Relaxed structures: MnFeNi2

Films of MnFeNi2 with (110) faces were cut to different thicknesses. Each has the bulk's composition, and bare surfaces. The in-plane lattice was held at the bulk's, and all atoms relaxed.

The (110) surface of MnFeNi2 (P4mm), 3.5 Å film, spin-polarized, relaxed in PBE (VASP):
8
Lattice="7.2343 0 0 0 3.4878 0 0 0 14.7445" pbc="T T F"
Mn 1.707 0 6.325
Ni 5.451 0 6.529
Fe 3.724 1.744 6.517
Ni 7.203 1.744 6.557
Fe 3.724 0 8.228
Ni 7.203 0 8.188
Ni 5.451 1.744 8.215
Mn 1.707 1.744 8.419

The (110) surface of MnFeNi2 (P4mm), 5.2 Å film, spin-polarized, relaxed in PBE (VASP):
12
Lattice="7.2343 0 0 0 3.4878 0 0 0 16.4891" pbc="T T F"
Mn 1.676 0 6.185
Ni 5.448 0 6.529
Fe 3.763 1.744 6.457
Ni 7.175 1.744 6.513
Ni 0.04 0 8.245
Fe 3.637 0 8.245
Mn 1.791 1.744 8.245
Ni 5.43 1.744 8.245
Ni 5.448 0 9.96
Fe 3.763 1.744 10.032
Ni 7.175 1.744 9.976
Mn 1.676 0 10.304
